CsCuI2 (P4/nmm)

CsCuI2 was derived from CsLiI2 (P4/nmm) by replacing Li by Cu.

HSE06: hybrid DFT (our DFT code), gave the structure
r2SCAN: meta-GGA DFT (our DFT code), relaxed for itself
PET-MAD-S 1.6: machine-learned potential, relaxed for itself
MS0: meta-GGA DFT (VASP), relaxed for itself

Computing times, on virtual CPUs of a shared AMD EPYC server
Method | k-points | One run
HSE06 (our DFT code) | 5×5×3 | 52 s on 4 CPUs
r2SCAN (our DFT code) | 5×5×3 | 58 s on 1 CPU
MS0 (VASP) | 5×5×3 | not given
r2SCAN+D4 (our DFT code) | 5×5×3 | 35 s on 1 CPU
DD-r2SCANH (our DFT code) | 3×3×2 | 1.9 min on 2 CPUs
PET-MAD-S 1.6 | n/a | under 1 s on 1 CPU
One run is the wall time to compute the 8-atom cell from scratch, at fixed geometry with those k-points, plus any analysis of its bands, orbitals and charges, which differs between methods. One run of DD-r2SCANH (our DFT code) leaves out the run for its permittivity.

A machine-learned potential finds that this structure, once disturbed, distorts and gains at least 67 meV per atom. Spin-orbit coupling is left out of the properties listed below, though the crystal holds I. The formation energy's elemental references include the I2 molecule. MS0 is the first meta-GGA “made simple”. MS0 typically makes a semiconductor's gap 0.6 eV too narrow.

The crystal is tetragonal (P4/nmm). Its primitive cell in extended XYZ format, in Å:
8
Lattice="5.4827 0 0 0 5.4827 0 0 0 10.5697" pbc="T T T"
Cu 2.741 0 9.589
Cu 0 2.741 0.98
I 0 0 0
I 2.741 2.741 0
I 2.741 0 7.006
I 0 2.741 3.564
Cs 2.741 0 3.022
Cs 0 2.741 7.548

Property | HSE06 | r2SCAN | PET-MAD-S 1.6 | MS0
Band gap (eV) | 1.76 | 0.74 | n/a | 0.51
Formation energy (eV/atom) | −1.045 | −1.048 | −1.053 | −0.910
Volume per atom (Å³) | 39.72 | 38.65 | 38.36 | 38.97
Harmonic-mean electron mass (m_e) | n/a | 0.426 | n/a | 0.429
Harmonic-mean hole mass (m_e) | n/a | 0.77 | n/a | 0.70
Highest TO phonon at Γ (cm⁻¹) | 151 | 154 | 156 | n/a

In HSE06 the gap is indirect. The hybrid DD-r2SCANH in our DFT code disagrees on the band gap, giving 2.74 eV.

At 0 K, HSE06 finds it unstable, with imaginary vibration at the zone centre (down to 52i cm⁻¹).